Relaxed structures: CaSnO3

In CaSnO3, a fraction x of the Ca atoms was replaced by Cd. Every composition used one cell of 10 atoms with 2 of these sites, and the atoms and the lattice relaxed.

CaCdSn2O6 (R3), relaxed in r2SCAN (VASP):
{"group": "R3", "cell": {"a": 5.495, "c": 15.258}, "sites": [["Ca", "3a", 0, 0, 0.6383], ["Cd", "3a", 0, 0, 0.3651], ["O", "9b", 0.0195, 0.6348, 0.4233], ["O", "9b", 0.0551, 0.3532, 0.9087], ["Sn", "3a", 0, 0, 0.1547], ["Sn", "3a", 0, 0, 0.8459]]}

CaCdSn2O6 (R3), relaxed in PBEsol (Quantum ESPRESSO):
{"group": "R3", "cell": {"a": 5.485, "c": 15.166}, "sites": [["Ca", "3a", 0, 0, 0.3617], ["Cd", "3a", 0, 0, 0.634], ["O", "9b", 0.0207, 0.3869, 0.4241], ["O", "9b", 0.052, 0.6983, 0.9109], ["Sn", "3a", 0, 0, 0.1536], ["Sn", "3a", 0, 0, 0.8455]]}

CaCdSn2O6 (R3), relaxed in PBE (GPAW):
{"group": "R3", "cell": {"a": 5.537, "c": 15.416}, "sites": [["Ca", "3a", 0, 0, 0.6381], ["Cd", "3a", 0, 0, 0.3669], ["O", "9b", 0.0194, 0.6346, 0.4231], ["O", "9b", 0.0534, 0.353, 0.9083], ["Sn", "3a", 0, 0, 0.1552], ["Sn", "3a", 0, 0, 0.8457]]}

CdSnO3 (R-3), relaxed in PBE (GPAW):
{"group": "R-3", "cell": {"a": 5.534, "c": 15.215}, "sites": [["Cd", "6c", 0, 0, 0.3669], ["O", "18f", 0.02, 0.6357, 0.4236], ["Sn", "6c", 0, 0, 0.1546]]}
